Relaxed structures: Y4Rh3Bi8

One point defect at a time was put into Y4Rh3Bi8: Y-on-Rh antisite (site 2 of 3); Y-on-Bi antisite (site 2 of 4); Rh-on-Bi antisite (site 3 of 4). The perfect cell has 30 atoms. Its lattice was held, and the atoms relaxed.

Y4Rh3Bi8 (P-4m2), relaxed in r2SCAN:
{"group": "P-4m2", "cell": {"a": 4.574, "c": 18.815}, "sites": [["Bi", "2e", 0, 0, 0.2516], ["Bi", "2f", 0.5, 0.5, 0.2517], ["Bi", "2g", 0, 0.5, 0.0817], ["Bi", "2g", 0, 0.5, 0.5727], ["Rh", "1a", 0, 0, 0], ["Rh", "1b", 0.5, 0.5, 0], ["Rh", "1c", 0.5, 0.5, 0.5], ["Y", "2g", 0, 0.5, 0.3877], ["Y", "2g", 0, 0.5, 0.8854]]}

Y4Rh3Bi8 (P-4m2), relaxed in PBEsol:
{"group": "P-4m2", "cell": {"a": 4.534, "c": 18.459}, "sites": [["Bi", "2e", 0, 0, 0.2527], ["Bi", "2f", 0.5, 0.5, 0.2525], ["Bi", "2g", 0, 0.5, 0.0856], ["Bi", "2g", 0, 0.5, 0.5762], ["Rh", "1a", 0, 0, 0], ["Rh", "1b", 0.5, 0.5, 0], ["Rh", "1c", 0.5, 0.5, 0.5], ["Y", "2g", 0, 0.5, 0.3899], ["Y", "2g", 0, 0.5, 0.887]]}

A neutral Y-on-Rh antisite (site 2 of 3) in Y4Rh3Bi8 (P-4m2), 30-atom cell, relaxed in r2SCAN:
{"group": "I-42m", "cell": {"a": 6.468, "c": 37.631}, "sites": [["Bi", "4e", 0, 0, 0.1285], ["Bi", "4e", 0, 0, 0.3703], ["Bi", "8h", 0, 0.5, 0.1288], ["Bi", "8i", 0.2369, 0.2369, 0.5447], ["Bi", "8i", 0.2477, 0.2477, 0.2863], ["Rh", "2b", 0, 0, 0.5], ["Rh", "4c", 0, 0.5, 0], ["Rh", "4e", 0, 0, 0.2485], ["Y", "2a", 0, 0, 0], ["Y", "8i", 0.2405, 0.2405, 0.4367], ["Y", "8i", 0.2498, 0.2498, 0.6953]]}

A neutral Y-on-Rh antisite (site 2 of 3) in Y4Rh3Bi8 (P-4m2), 30-atom cell, relaxed in PBEsol:
{"group": "I-42m", "cell": {"a": 6.413, "c": 36.918}, "sites": [["Bi", "4e", 0, 0, 0.1287], ["Bi", "4e", 0, 0, 0.3704], ["Bi", "8h", 0, 0.5, 0.1291], ["Bi", "8i", 0.2386, 0.2386, 0.5465], ["Bi", "8i", 0.248, 0.248, 0.2881], ["Rh", "2b", 0, 0, 0.5], ["Rh", "4c", 0, 0.5, 0], ["Rh", "4e", 0, 0, 0.2486], ["Y", "2a", 0, 0, 0], ["Y", "8i", 0.2414, 0.2414, 0.438], ["Y", "8i", 0.2493, 0.2493, 0.6962]]}

A neutral Y-on-Bi antisite (site 2 of 4) in Y4Rh3Bi8 (P-4m2), 30-atom cell, relaxed in r2SCAN:
30
Lattice="-4.5738 4.5738 0 -4.5738 -4.5738 0 4.5738 0 18.8154" pbc="T T T"
Rh -4.574 0 0.045
Rh 0 0 0.045
Rh -2.287 2.287 0.014
Bi -2.287 -0.192 1.6
Bi -6.861 0.192 1.6
Y -4.79 -2.287 2.011
Y -4.358 2.287 2.011
Y -2.287 -2.287 4.677
Bi -2.287 2.287 4.734
Bi -4.574 0 4.774
Bi 0 0 4.774
Y -6.861 -0.115 7.464
Y -2.287 0.115 7.464
Bi -4.493 -2.287 7.985
Bi -4.654 2.287 7.985
Rh -2.287 2.287 9.382
Rh -2.287 -2.287 9.482
Bi -2.287 0.01 10.83
Bi 2.287 -0.01 10.83
Y 0.003 -2.287 11.504
Y -0.003 2.287 11.504
Bi -2.287 -2.287 14.062
Bi -4.574 0 14.073
Bi 0 0 14.073
Bi -2.287 2.287 14.054
Y -2.287 -0.028 16.667
Y 2.287 0.028 16.667
Bi -0.014 -2.287 17.224
Bi 0.014 2.287 17.224
Rh -2.287 2.287 18.655

A neutral Y-on-Bi antisite (site 2 of 4) in Y4Rh3Bi8 (P-4m2), 30-atom cell, relaxed in PBEsol:
30
Lattice="-4.5345 4.5345 0 -4.5345 -4.5345 0 4.5345 0 18.459" pbc="T T T"
Rh -4.534 0 0.035
Rh 0 0 0.035
Rh -2.267 2.267 0
Bi -2.267 -0.143 1.635
Bi -6.802 0.143 1.635
Y -4.709 -2.267 1.979
Y -4.36 2.267 1.979
Y -2.267 -2.267 4.643
Bi -4.534 0 4.693
Bi 0 0 4.693
Bi -2.267 2.267 4.66
Y -6.802 -0.097 7.326
Y -2.267 0.097 7.326
Bi -4.474 -2.267 7.764
Bi -4.595 2.267 7.764
Rh -2.267 2.267 9.212
Rh -2.267 -2.267 9.259
Bi -2.267 0.001 10.671
Bi 2.267 -0.001 10.671
Y 0.003 -2.267 11.245
Y -0.003 2.267 11.245
Bi -2.267 -2.267 13.787
Bi -4.534 0 13.785
Bi 0 0 13.785
Bi -2.267 2.267 13.786
Y -2.267 -0.017 16.379
Y 2.267 0.017 16.379
Bi -0.005 -2.267 16.845
Bi 0.005 2.267 16.845
Rh -2.267 2.267 18.367

A neutral Rh-on-Bi antisite (site 3 of 4) in Y4Rh3Bi8 (P-4m2), 30-atom cell, relaxed in r2SCAN:
30
Lattice="-4.5738 4.5738 0 -4.5738 -4.5738 0 4.5738 0 18.8154" pbc="T T T"
Rh -6.843 -2.287 0.032
Rh -2.305 -2.287 0.032
Rh -4.574 -0.005 0.055
Rh 0 0.005 0.055
Bi -6.861 0 1.613
Bi -2.287 0 1.613
Y -4.574 2.287 2.022
Y -4.574 -2.287 2.154
Bi -1.75 -2.287 4.847
Bi -2.823 2.287 4.847
Bi -4.574 -0.6 5.077
Bi 0 0.6 5.077
Y -6.861 0 7.406
Y -2.287 0 7.406
Rh -4.574 -2.287 7.494
Bi -4.574 2.287 8.156
Rh -2.618 -2.287 9.212
Rh -1.956 2.287 9.212
Bi -2.287 0 10.687
Bi 2.287 0 10.687
Y 0 2.287 11.325
Y 0 -2.287 11.51
Bi -2.305 -2.287 14.04
Bi -2.269 2.287 14.04
Bi -4.574 0.031 14.062
Bi 0 -0.031 14.062
Y -2.287 0 16.664
Y 2.287 0 16.664
Bi 0 -2.287 17.264
Bi 0 2.287 17.288

A neutral Rh-on-Bi antisite (site 3 of 4) in Y4Rh3Bi8 (P-4m2), 30-atom cell, relaxed in PBEsol:
30
Lattice="-4.5345 4.5345 0 -4.5345 -4.5345 0 4.5345 0 18.459" pbc="T T T"
Rh -6.783 -2.267 0.022
Rh -2.285 -2.267 0.022
Rh -4.534 -0.008 0.039
Rh 0 0.008 0.039
Bi -6.802 0 1.642
Bi -2.267 0 1.642
Y -4.534 2.267 1.971
Y -4.534 -2.267 2.09
Bi -1.753 -2.267 4.759
Bi -2.781 2.267 4.759
Bi -4.534 -0.577 4.968
Bi 0 0.577 4.968
Rh -4.534 -2.267 7.347
Y -6.802 0 7.287
Y -2.267 0 7.287
Bi -4.534 2.267 7.958
Rh -2.579 -2.267 9.056
Rh -1.956 2.267 9.056
Bi -2.267 0 10.56
Bi 2.267 0 10.56
Y 0 2.267 11.12
Y 0 -2.267 11.253
Bi -2.286 -2.267 13.763
Bi -4.534 0.029 13.773
Bi 0 -0.029 13.773
Bi -2.248 2.267 13.763
Y -2.267 0 16.372
Y 2.267 0 16.372
Bi 0 -2.267 16.86
Bi 0 2.267 16.886
